Relaxed structures: CaCd2P2

A uniaxial stress strained CaCd2P2 along [11-20]. Positive strain is tensile. The atoms and the rest of the lattice relaxed, so that the only stress is the imposed one.

CaCd2P2 (P-3m1), -1.6% uniaxial strain along [11-20], relaxed in PBEsol (VASP):
{"group": "C2/m", "cell": {"a": 7.399, "b": 4.184, "c": 6.959, "beta": 90.02}, "sites": [["Ca", "2a", 0, 0, 0], ["Cd", "4i", 0.1644, 0.5, 0.3627], ["P", "4i", 0.1666, 0.5, 0.7618]]}

CaCd2P2 (P-3m1), -0.8% uniaxial strain along [11-20], relaxed in PBEsol (VASP):
{"group": "C2/m", "cell": {"a": 7.381, "b": 4.218, "c": 6.944, "beta": 90.0}, "sites": [["Ca", "2a", 0, 0, 0], ["Cd", "4i", 0.1655, 0.5, 0.3623], ["P", "4i", 0.1667, 0.5, 0.7618]]}

CaCd2P2 (P-3m1), +0.8% uniaxial strain along [11-20], relaxed in PBEsol (VASP):
{"group": "C2/m", "cell": {"a": 7.349, "b": 4.286, "c": 6.916, "beta": 90.01}, "sites": [["Ca", "2a", 0, 0, 0], ["Cd", "4i", 0.1678, 0.5, 0.3615], ["P", "4i", 0.1667, 0.5, 0.7616]]}

CaCd2P2 (P-3m1), +1.6% uniaxial strain along [11-20], relaxed in PBEsol (VASP):
{"group": "C2/m", "cell": {"a": 7.333, "b": 4.32, "c": 6.903, "beta": 90.02}, "sites": [["Ca", "2a", 0, 0, 0], ["Cd", "4i", 0.1688, 0.5, 0.3612], ["P", "4i", "1/6", 0.5, 0.7616]]}

CaCd2P2 (P-3m1), +1.6% uniaxial strain along [11-20], other dimensions held, relaxed in PBEsol (VASP):
{"group": "C2/m", "cell": {"a": 7.365, "b": 4.32, "c": 6.93, "beta": 90.0}, "sites": [["Ca", "2a", 0, 0, 0], ["Cd", "4i", 0.1683, 0.5, 0.3613], ["P", "4i", 0.1667, 0.5, 0.7609]]}
